Relaxed structures from a DFT study of GaN (P63mc) with Be on 6.25% of the Ga sites (2.7×10²¹ cm⁻³); periodic array of neutral dopants, at the undoped r2SCAN lattice

They can include metastable forms, forms that only their symmetry keeps from distorting, and reference structures, such as a clean host or a free molecule. Many lattices were held, and may come from another functional.

A doped cell (BeGa15N16), relaxed in r2SCAN on the undoped crystal's lattice:
{"group": "P3m1", "cell": {"a": 6.368, "c": 10.369}, "sites": [["Be", "1b", "1/3", "2/3", 0.4967], ["Ga", "1a", 0, 0, 0.2501], ["Ga", "1a", 0, 0, 0.7502], ["Ga", "1b", "1/3", "2/3", 0.0004], ["Ga", "3d", 0.0035, 0.5017, 0.7445], ["Ga", "3d", 0.0055, 0.5027, 0.2543], ["Ga", "3d", 0.3349, 0.1675, 0], ["Ga", "3d", 0.3351, 0.1675, 0.5006], ["N", "1a", 0, 0, 0.0609], ["N", "1a", 0, 0, 0.5622], ["N", "1b", "1/3", "2/3", 0.3231], ["N", "1b", "1/3", "2/3", 0.8127], ["N", "3d", 0.0007, 0.5003, 0.0636], ["N", "3d", 0.0157, 0.5078, 0.557], ["N", "3d", 0.3328, 0.1664, 0.3118], ["N", "3d", 0.3351, 0.1675, 0.8106]]}
